Computed properties of Hf6C5 (C2/m)

The starting structure is that of Nb6C5 (C2/m), with Nb replaced by Hf.

PBEsol: plane-wave DFT (VASP), gave the structure
SevenNet-0: machine-learned potential, relaxed for itself

Computing times, on virtual CPUs of a shared server
Method | k-points | One run
PBEsol (VASP) | 7×7×6 | 2.8 min on 2 CPUs
SevenNet-0 | n/a | under 1 s on 1 CPU
One run is the wall time to compute the 11-atom cell from scratch, at fixed geometry with those k-points, plus any analysis of its bands, orbitals and charges, which differs between methods.

The density of states is a broadened average over interpolated bands, and can be 20% or more from the value at the Fermi level itself. The formation energy's elemental references include diamond-cubic C.

The crystal is monoclinic (C2/m). Its primitive cell in POSCAR format:
Hf6C5
1.0
2.823 -4.8795 0.0024
2.823 4.8795 0.0024
-1.8919 0 5.3233
C Hf
5 6
Direct
0.5 0.5 0.5
0.6667 0.3333 0
0.3333 0.6667 0
0.8322 0.1678 0.5
0.1678 0.8322 0.5
0.2597 0.2597 0.7391
0.7403 0.7403 0.2609
0.5683 0.9146 0.7461
0.0854 0.4317 0.2539
0.4317 0.0854 0.2539
0.9146 0.5683 0.7461

At 0 K, PBEsol finds no imaginary vibration at the zone centre.

Property | PBEsol | SevenNet-0
Formation energy (eV/atom) | −0.999 | −0.943
Bulk modulus (GPa) | n/a | 208
Density of states within 0.4 eV of E_F (states/eV per atom) | 0.23 | n/a